LuPb2NbO6 (P4/mmm)

This crystal was derived from LuPb2VO6 (P4/mmm; itself made from PbZrO3 by substitution) by replacing V by Nb.

The geometry is from r2SCAN (VASP, 520 eV cutoff) under symmetry constraints. Single-point runs followed with revTPSS (VASP). Values from PBEsol (VASP) and the machine-learned potential CHGNet 0.3.0 follow a separate relaxation.

Computing times, on virtual CPUs of a shared server
Method | k-points | One run
r2SCAN (VASP) | 8×8×4 | not given
r2SCAN (GPAW) | 8×8×4 | 8.4 min on 8 CPUs
PBEsol (VASP) | 8×8×4 | not given
revTPSS (VASP) | 8×8×4 | not given
CHGNet 0.3.0 | n/a | under 1 s on 1 CPU
One run is the wall time to compute the 10-atom cell from scratch, at fixed geometry with those k-points, plus any analysis of its bands, orbitals and charges, which differs between methods.

A machine-learned potential finds that this structure, once disturbed, distorts and gains at least 95 meV per atom. Spin-orbit coupling is left out of the properties listed below, though the crystal holds Pb.

The crystal is tetragonal (P4/mmm). Its primitive cell in fractional coordinates:
a, b, c = 4.166, 4.166, 8.268 Å; α, β, γ = 90°, 90°, 90°
O 0 0 0.2328
O 0 0.5 0
O 0.5 0 0
O 0 0 0.7672
O 0 0.5 0.5
O 0.5 0 0.5
Nb 0 0 0
Lu 0 0 0.5
Pb 0.5 0.5 0.275
Pb 0.5 0.5 0.725

Lu has 6 O at 2.08 to 2.21 Å; Nb has 6 O at 1.92 to 2.08 Å.

Method | Band gap (eV) | Formation energy (eV/atom) | Volume per atom (Å³)
r2SCAN | 0.88 | −2.421 | 14.35
PBEsol | 0.50 | −2.253 | 14.14
CHGNet 0.3.0 | n/a | n/a | 14.66
revTPSS | 0.75 | n/a | n/a

In r2SCAN the gap is direct; the valence edge is mainly Lu f and O p; the conduction edge is mainly Nb d.

At 0 K, CHGNet 0.3.0 finds it unstable, with imaginary vibration at the zone centre (down to 311i cm⁻¹).